Relaxed structures: FeIr3

The amount of Mo in FeIr3 was varied, by putting it in place of one Fe atom in cells of 36 and 16 atoms. In each cell the atoms and the lattice relaxed.

FeIr3 (Pm-3m), spin-polarized, relaxed in AM05 (VASP) (doubtful):
{"group": "Pm-3m", "cell": {"a": 3.736}, "sites": [["Fe", "1a", 0, 0, 0], ["Ir", "3c", 0, 0.5, 0.5]]}

FeIr3 (Pm-3m), spin-polarized, relaxed in HISS (our DFT code) (doubtful):
{"group": "Pm-3m", "cell": {"a": 3.803}, "sites": [["Fe", "1a", 0, 0, 0], ["Ir", "3c", 0, 0.5, 0.5]]}

Mo substituting for Fe in FeIr3 (Pm-3m), 11.1% Mo, spin-polarized, relaxed in PBEsol (our DFT code) (doubtful):
{"group": "R-3", "cell": {"a": 9.269, "c": 19.668}, "sites": [["Fe", "6c", 0, 0, 0.3331], ["Fe", "18f", 0, 0.6676, 0.444], ["Ir", "9e", 0, 0.5, 0], ["Ir", "18f", 0, 0.8332, 0.2221], ["Ir", "18f", 0.0002, 0.8327, 0.8885], ["Ir", "18f", 0.0002, 0.1667, 0.4445], ["Ir", "18f", 0.0012, 0.5008, 0.3334], ["Mo", "3a", 0, 0, 0]]}

Mo substituting for Fe in FeIr3 (Pm-3m), 11.1% Mo, spin-polarized, relaxed in r2SCAN (VASP) (doubtful):
{"group": "R-3", "cell": {"a": 9.367, "c": 19.869}, "sites": [["Fe", "6c", 0, 0, 0.3332], ["Fe", "18f", 0.0005, 0.6679, 0.4444], ["Ir", "9e", 0, 0.5, 0], ["Ir", "18f", 0.0002, 0.1667, 0.7778], ["Ir", "18f", 0.0002, 0.1666, 0.4444], ["Ir", "18f", 0.0003, 0.5003, 0.3333], ["Ir", "18f", 0.0005, 0.8332, 0.8888], ["Mo", "3a", 0, 0, 0]]}

Mo substituting for Fe in FeIr3 (Pm-3m), 25% Mo, spin-polarized, relaxed in PBEsol (our DFT code) (doubtful):
{"group": "Im-3m", "cell": {"a": 7.596}, "sites": [["Fe", "6b", 0, 0, 0.5], ["Ir", "24h", 0, 0.2508, 0.2508], ["Mo", "2a", 0, 0, 0]]}

Mo substituting for Fe in FeIr3 (Pm-3m), 25% Mo, spin-polarized, relaxed in AM05 (VASP) (doubtful):
{"group": "Im-3m", "cell": {"a": 7.581}, "sites": [["Fe", "6b", 0, 0, 0.5], ["Ir", "24h", 0, 0.2509, 0.2509], ["Mo", "2a", 0, 0, 0]]}

Mo substituting for Fe in FeIr3 (Pm-3m), 25% Mo, spin-polarized, relaxed in r2SCAN (VASP) (doubtful):
{"group": "Im-3m", "cell": {"a": 7.664}, "sites": [["Fe", "6b", 0, 0, 0.5], ["Ir", "24h", 0, 0.2504, 0.2504], ["Mo", "2a", 0, 0, 0]]}

Mo substituting for Fe in FeIr3 (Pm-3m), 25% Mo, spin-polarized, relaxed in HSE06 (our DFT code) (doubtful):
{"group": "Im-3m", "cell": {"a": 7.638}, "sites": [["Fe", "6b", 0, 0, 0.5], ["Ir", "24h", 0, 0.2495, 0.2495], ["Mo", "2a", 0, 0, 0]]}

Mo substituting for Fe in FeIr3 (Pm-3m), 25% Mo, spin-polarized, relaxed in HISS (our DFT code) (doubtful):
{"group": "Im-3m", "cell": {"a": 7.615}, "sites": [["Fe", "6b", 0, 0, 0.5], ["Ir", "24h", 0, 0.2494, 0.2494], ["Mo", "2a", 0, 0, 0]]}
